Relaxed structures: TiCo2IrSi5

Biaxial strain was applied to TiCo2IrSi5 in the (0001) plane. Positive strain is tensile. Indices refer to the conventional cell of the ordered crystal (P3m1). The atoms and the rest of the lattice relaxed, so that the only stress is the imposed one.

TiCo2IrSi5 (P3m1), relaxed in optB88-vdW (VASP):
{"group": "P3m1", "cell": {"a": 3.904, "c": 9.771}, "sites": [["Co", "1b", "1/3", "2/3", 0.9947], ["Co", "1c", "2/3", "1/3", 0.6824], ["Ir", "1a", 0, 0, 0.3245], ["Si", "1a", 0, 0, 0.0674], ["Si", "1b", "1/3", "2/3", 0.2291], ["Si", "1b", "1/3", "2/3", 0.753], ["Si", "1c", "2/3", "1/3", 0.4348], ["Si", "1c", "2/3", "1/3", 0.9178], ["Ti", "1a", 0, 0, 0.5963]]}

TiCo2IrSi5 (P3m1), relaxed in MS-PBEl (VASP):
{"group": "P3m1", "cell": {"a": 3.882, "c": 9.664}, "sites": [["Co", "1b", "1/3", "2/3", 0.9956], ["Co", "1c", "2/3", "1/3", 0.6827], ["Ir", "1a", 0, 0, 0.3236], ["Si", "1a", 0, 0, 0.0666], ["Si", "1b", "1/3", "2/3", 0.2309], ["Si", "1b", "1/3", "2/3", 0.7545], ["Si", "1c", "2/3", "1/3", 0.4311], ["Si", "1c", "2/3", "1/3", 0.919], ["Ti", "1a", 0, 0, 0.596]]}

TiCo2IrSi5 (P3m1), -1% biaxial strain in the (0001) plane, relaxed in r2SCAN (VASP):
{"group": "P3m1", "cell": {"a": 3.828, "c": 9.823}, "sites": [["Co", "1b", "1/3", "2/3", 0.9945], ["Co", "1c", "2/3", "1/3", 0.6827], ["Ir", "1a", 0, 0, 0.3244], ["Si", "1a", 0, 0, 0.0701], ["Si", "1b", "1/3", "2/3", 0.224], ["Si", "1b", "1/3", "2/3", 0.7586], ["Si", "1c", "2/3", "1/3", 0.434], ["Si", "1c", "2/3", "1/3", 0.9152], ["Ti", "1a", 0, 0, 0.5963]]}

TiCo2IrSi5 (P3m1), -1% biaxial strain in the (0001) plane, relaxed in PBEsol (GPAW):
{"group": "P3m1", "cell": {"a": 3.829, "c": 9.814}, "sites": [["Co", "1b", "1/3", "2/3", 0.9944], ["Co", "1c", "2/3", "1/3", 0.6814], ["Ir", "1a", 0, 0, 0.3251], ["Si", "1a", 0, 0, 0.0707], ["Si", "1b", "1/3", "2/3", 0.2254], ["Si", "1b", "1/3", "2/3", 0.7577], ["Si", "1c", "2/3", "1/3", 0.4351], ["Si", "1c", "2/3", "1/3", 0.9146], ["Ti", "1a", 0, 0, 0.5955]]}

TiCo2IrSi5 (P3m1), -1% biaxial strain in the (0001) plane, relaxed in MS-PBEl (VASP):
{"group": "P3m1", "cell": {"a": 3.843, "c": 9.769}, "sites": [["Co", "1b", "1/3", "2/3", 0.9949], ["Co", "1c", "2/3", "1/3", 0.6829], ["Ir", "1a", 0, 0, 0.324], ["Si", "1a", 0, 0, 0.0688], ["Si", "1b", "1/3", "2/3", 0.2271], ["Si", "1b", "1/3", "2/3", 0.757], ["Si", "1c", "2/3", "1/3", 0.4324], ["Si", "1c", "2/3", "1/3", 0.917], ["Ti", "1a", 0, 0, 0.5958]]}

TiCo2IrSi5 (P3m1), -0.5% biaxial strain in the (0001) plane, relaxed in r2SCAN (VASP):
{"group": "P3m1", "cell": {"a": 3.847, "c": 9.757}, "sites": [["Co", "1b", "1/3", "2/3", 0.9949], ["Co", "1c", "2/3", "1/3", 0.6828], ["Ir", "1a", 0, 0, 0.3241], ["Si", "1a", 0, 0, 0.0687], ["Si", "1b", "1/3", "2/3", 0.2262], ["Si", "1b", "1/3", "2/3", 0.7569], ["Si", "1c", "2/3", "1/3", 0.4332], ["Si", "1c", "2/3", "1/3", 0.9168], ["Ti", "1a", 0, 0, 0.5963]]}

TiCo2IrSi5 (P3m1), -0.5% biaxial strain in the (0001) plane, relaxed in PBEsol (GPAW):
{"group": "P3m1", "cell": {"a": 3.848, "c": 9.738}, "sites": [["Co", "1b", "1/3", "2/3", 0.9948], ["Co", "1c", "2/3", "1/3", 0.6817], ["Ir", "1a", 0, 0, 0.3247], ["Si", "1a", 0, 0, 0.0689], ["Si", "1b", "1/3", "2/3", 0.2278], ["Si", "1b", "1/3", "2/3", 0.7558], ["Si", "1c", "2/3", "1/3", 0.4342], ["Si", "1c", "2/3", "1/3", 0.9165], ["Ti", "1a", 0, 0, 0.5956]]}

TiCo2IrSi5 (P3m1), -0.5% biaxial strain in the (0001) plane, relaxed in MS-PBEl (VASP):
{"group": "P3m1", "cell": {"a": 3.863, "c": 9.713}, "sites": [["Co", "1b", "1/3", "2/3", 0.9953], ["Co", "1c", "2/3", "1/3", 0.6828], ["Ir", "1a", 0, 0, 0.3238], ["Si", "1a", 0, 0, 0.0676], ["Si", "1b", "1/3", "2/3", 0.2291], ["Si", "1b", "1/3", "2/3", 0.7556], ["Si", "1c", "2/3", "1/3", 0.4317], ["Si", "1c", "2/3", "1/3", 0.9182], ["Ti", "1a", 0, 0, 0.5959]]}

TiCo2IrSi5 (P3m1), +0.5% biaxial strain in the (0001) plane, relaxed in r2SCAN (VASP):
{"group": "P3m1", "cell": {"a": 3.886, "c": 9.657}, "sites": [["Co", "1b", "1/3", "2/3", 0.9956], ["Co", "1c", "2/3", "1/3", 0.6824], ["Ir", "1a", 0, 0, 0.3239], ["Si", "1a", 0, 0, 0.0668], ["Si", "1b", "1/3", "2/3", 0.2301], ["Si", "1b", "1/3", "2/3", 0.7546], ["Si", "1c", "2/3", "1/3", 0.4318], ["Si", "1c", "2/3", "1/3", 0.9185], ["Ti", "1a", 0, 0, 0.5964]]}

TiCo2IrSi5 (P3m1), +0.5% biaxial strain in the (0001) plane, relaxed in PBEsol (GPAW):
{"group": "P3m1", "cell": {"a": 3.887, "c": 9.631}, "sites": [["Co", "1b", "1/3", "2/3", 0.9956], ["Co", "1c", "2/3", "1/3", 0.6813], ["Ir", "1a", 0, 0, 0.3245], ["Si", "1a", 0, 0, 0.0667], ["Si", "1b", "1/3", "2/3", 0.2317], ["Si", "1b", "1/3", "2/3", 0.7533], ["Si", "1c", "2/3", "1/3", 0.4327], ["Si", "1c", "2/3", "1/3", 0.9185], ["Ti", "1a", 0, 0, 0.5957]]}

TiCo2IrSi5 (P3m1), +0.5% biaxial strain in the (0001) plane, relaxed in MS-PBEl (VASP):
{"group": "P3m1", "cell": {"a": 3.902, "c": 9.615}, "sites": [["Co", "1b", "1/3", "2/3", 0.9959], ["Co", "1c", "2/3", "1/3", 0.6824], ["Ir", "1a", 0, 0, 0.3235], ["Si", "1a", 0, 0, 0.0655], ["Si", "1b", "1/3", "2/3", 0.2329], ["Si", "1b", "1/3", "2/3", 0.7534], ["Si", "1c", "2/3", "1/3", 0.4304], ["Si", "1c", "2/3", "1/3", 0.9198], ["Ti", "1a", 0, 0, 0.596]]}

TiCo2IrSi5 (P3m1), +1% biaxial strain in the (0001) plane, relaxed in r2SCAN (VASP):
{"group": "P3m1", "cell": {"a": 3.905, "c": 9.61}, "sites": [["Co", "1b", "1/3", "2/3", 0.9959], ["Co", "1c", "2/3", "1/3", 0.6821], ["Ir", "1a", 0, 0, 0.3238], ["Si", "1a", 0, 0, 0.0658], ["Si", "1b", "1/3", "2/3", 0.2321], ["Si", "1b", "1/3", "2/3", 0.7535], ["Si", "1c", "2/3", "1/3", 0.4311], ["Si", "1c", "2/3", "1/3", 0.9193], ["Ti", "1a", 0, 0, 0.5964]]}

TiCo2IrSi5 (P3m1), +1% biaxial strain in the (0001) plane, relaxed in PBEsol (GPAW):
{"group": "P3m1", "cell": {"a": 3.906, "c": 9.579}, "sites": [["Co", "1b", "1/3", "2/3", 0.9961], ["Co", "1c", "2/3", "1/3", 0.6811], ["Ir", "1a", 0, 0, 0.3243], ["Si", "1a", 0, 0, 0.0656], ["Si", "1b", "1/3", "2/3", 0.2339], ["Si", "1b", "1/3", "2/3", 0.7521], ["Si", "1c", "2/3", "1/3", 0.4319], ["Si", "1c", "2/3", "1/3", 0.9193], ["Ti", "1a", 0, 0, 0.5957]]}

TiCo2IrSi5 (P3m1), +1% biaxial strain in the (0001) plane, relaxed in optB88-vdW (VASP):
{"group": "P3m1", "cell": {"a": 3.943, "c": 9.666}, "sites": [["Co", "1b", "1/3", "2/3", 0.9956], ["Co", "1c", "2/3", "1/3", 0.682], ["Ir", "1a", 0, 0, 0.3242], ["Si", "1a", 0, 0, 0.065], ["Si", "1b", "1/3", "2/3", 0.2333], ["Si", "1b", "1/3", "2/3", 0.7504], ["Si", "1c", "2/3", "1/3", 0.4334], ["Si", "1c", "2/3", "1/3", 0.9197], ["Ti", "1a", 0, 0, 0.5964]]}

TiCo2IrSi5 (P3m1), +1% biaxial strain in the (0001) plane, relaxed in MS-PBEl (VASP):
{"group": "P3m1", "cell": {"a": 3.921, "c": 9.565}, "sites": [["Co", "1b", "1/3", "2/3", 0.9964], ["Co", "1c", "2/3", "1/3", 0.6822], ["Ir", "1a", 0, 0, 0.3233], ["Si", "1a", 0, 0, 0.0643], ["Si", "1b", "1/3", "2/3", 0.235], ["Si", "1b", "1/3", "2/3", 0.7523], ["Si", "1c", "2/3", "1/3", 0.4298], ["Si", "1c", "2/3", "1/3", 0.9206], ["Ti", "1a", 0, 0, 0.596]]}

TiCo2IrSi5 (P3m1), +1% biaxial strain in the (0001) plane, other dimensions held, relaxed in r2SCAN (VASP):
{"group": "P3m1", "cell": {"a": 3.905, "c": 9.705}, "sites": [["Co", "1b", "1/3", "2/3", 0.9956], ["Co", "1c", "2/3", "1/3", 0.6824], ["Ir", "1a", 0, 0, 0.3239], ["Si", "1a", 0, 0, 0.067], ["Si", "1b", "1/3", "2/3", 0.2303], ["Si", "1b", "1/3", "2/3", 0.7543], ["Si", "1c", "2/3", "1/3", 0.4315], ["Si", "1c", "2/3", "1/3", 0.9185], ["Ti", "1a", 0, 0, 0.5963]]}

TiCo2IrSi5 (P3m1), +1% biaxial strain in the (0001) plane, other dimensions held, relaxed in PBEsol (GPAW):
{"group": "P3m1", "cell": {"a": 3.906, "c": 9.682}, "sites": [["Co", "1b", "1/3", "2/3", 0.9957], ["Co", "1c", "2/3", "1/3", 0.6813], ["Ir", "1a", 0, 0, 0.3245], ["Si", "1a", 0, 0, 0.067], ["Si", "1b", "1/3", "2/3", 0.232], ["Si", "1b", "1/3", "2/3", 0.753], ["Si", "1c", "2/3", "1/3", 0.4325], ["Si", "1c", "2/3", "1/3", 0.9184], ["Ti", "1a", 0, 0, 0.5956]]}

TiCo2IrSi5 (P3m1), +1% biaxial strain in the (0001) plane, other dimensions held, relaxed in MS-PBEl (VASP):
{"group": "P3m1", "cell": {"a": 3.921, "c": 9.665}, "sites": [["Co", "1b", "1/3", "2/3", 0.996], ["Co", "1c", "2/3", "1/3", 0.6825], ["Ir", "1a", 0, 0, 0.3234], ["Si", "1a", 0, 0, 0.0658], ["Si", "1b", "1/3", "2/3", 0.2332], ["Si", "1b", "1/3", "2/3", 0.7532], ["Si", "1c", "2/3", "1/3", 0.4301], ["Si", "1c", "2/3", "1/3", 0.9198], ["Ti", "1a", 0, 0, 0.5959]]}
